Computed properties of LuTi3N4 (P63/mmc)

This crystal was built from YHf3N4 (P63/mmc) by replacing Hf by Ti, then replacing Y by Lu.

The geometry is from PBEsol (420 eV cutoff) under symmetry constraints. Values from the hybrid HSE06, the machine-learned potential MACE-MPA-0 and the hybrid HSE12s follow a separate relaxation.

Computing times, on virtual CPUs of a shared AMD EPYC server
Method | k-points | One run
PBEsol | 12×12×2 | 59 s on 1 CPU
r2SCAN | 12×12×2 | 53 s on 1 CPU
HSE12s | 11×11×2 | 37 s on 8 CPUs
HSE06 | 11×11×2 | 2.8 min on 12 CPUs
MACE-MPA-0 | n/a | under 1 s on 1 CPU
PBEsol+DMFT (w2dynamics) | 14×14×2 | not given
One run is the wall time to compute the 16-atom cell from scratch, at fixed geometry with those k-points, plus any analysis of its bands, orbitals and charges, which differs between methods. DMFT's k-points and times are for primitive cells, which can have fewer atoms, and one run covers its bands and all the iterations of its loop.

HSE06 tends to make a metal's bands too wide and its moments too large, so a GGA is often nearer to measurement. HSE12s tends to make a metal's bands too wide and its moments too large, so a GGA is often nearer to measurement. HSE12s is a refit of the screened hybrid HSE06, with more exact exchange of half the range. The density of states is a broadened average over interpolated bands, and can be 20% or more from the value at the Fermi level itself.

The crystal is hexagonal, P63/mmc (No. 194), with a = 3.041 Å, c = 20.095 Å. Its sites are N 4e (0, 0, 0.1767), 4f (1/3, 2/3, 0.0593); Lu 2c (1/3, 2/3, 1/4); Ti 2a (0, 0, 0), 4f (2/3, 1/3, 0.1192).

At 0 K, PBEsol finds no imaginary vibration at the zone centre.

Formation energy (eV/atom): PBEsol gives −1.859, HSE06 gives −1.762, MACE-MPA-0 gives −1.760
Volume per atom (Å³): PBEsol gives 10.06, HSE06 gives 10.15, MACE-MPA-0 gives 10.36, HSE12s gives 10.07
Bulk modulus (GPa): PBEsol gives 266, MACE-MPA-0 gives 252, HSE12s gives 283
Density of states within 0.4 eV of E_F (states/eV per atom): PBEsol gives 0.36, HSE06 gives 0.29, HSE12s gives 0.29
Shear modulus (GPa): PBEsol gives 181, MACE-MPA-0 gives 165, HSE12s gives 195
Debye temperature from elasticity (K): PBEsol gives 739, MACE-MPA-0 gives 709, HSE12s gives 767
Highest phonon at Γ (cm⁻¹): PBEsol gives 622, MACE-MPA-0 gives 607, HSE12s gives 635

It has no band gap in PBEsol, and the states at the Fermi level are mainly Ti d. It has none in HSE12s or HSE06 either. Dynamical mean-field theory (PBEsol+DMFT in w2dynamics; U = 4.6 eV and J = 0.57 eV on Ti d; a static U of 6 eV on N p; no 4f states) describes the paramagnet at 600 K. Such results depend on U and J, and some true Mott insulators stay metals. The paramagnet is a Fermi liquid. It has a mass enhancement of 1.1 and no large unscreened d moment.